Computed properties of Ta3Co3Ge2Si (P-62m)

Ta3Co3Ge2Si was derived from Ti3Co3Ge2Si (P-62m; itself made from TiCoGe by substitution) by replacing Ti by Nb, then replacing Nb by Ta.

The geometry is from PBEsol (VASP, 500 eV cutoff) under symmetry constraints. Values from the machine-learned potential SevenNet-l3i5 follow a separate relaxation.

Computing times, on virtual CPUs of a shared server
Method | k-points | One run
PBEsol (VASP) | 6×6×8 | 4.6 min on 2 CPUs
SevenNet-l3i5 | n/a | under 1 s on 1 CPU
One run is the wall time to compute the 9-atom cell from scratch, at fixed geometry with those k-points, plus any analysis of its bands, orbitals and charges, which differs between methods.

The density of states is a broadened average over interpolated bands, and can be 20% or more from the value at the Fermi level itself. The spins were started parallel, and another order may lie lower. A review of the runs doubts the density of states, as the average over energy may be far from the value at the Fermi level itself, and can even change the other way.

The crystal is hexagonal (P-62m). Its primitive cell in fractional coordinates:
a, b, c = 6.188, 6.188, 3.661 Å; α, β, γ = 90°, 90°, 120°
Si 0 0 0.5
Ta 0.5854 0 0.5
Ta 0.4146 0.4146 0.5
Ta 0 0.5854 0.5
Co 0.2401 0 0
Co 0.7599 0.7599 0
Co 0 0.2401 0
Ge 0.3333 0.6667 0
Ge 0.6667 0.3333 0

Property | PBEsol | SevenNet-l3i5
Formation energy (eV/atom) | −0.494 | −0.460
Spin moment per atom (μB) | 0.12 | n/a
Volume per atom (Å³) | 13.49 | 13.96
Bulk modulus (GPa) | n/a | 205
Density of states within 0.4 eV of E_F (states/eV per atom) | 0.77 | n/a

It has no band gap in PBEsol, and the states at the Fermi level are mainly Co d and Ta d.

At 0 K, SevenNet-l3i5 finds no imaginary vibration in a supercell of 72 atoms.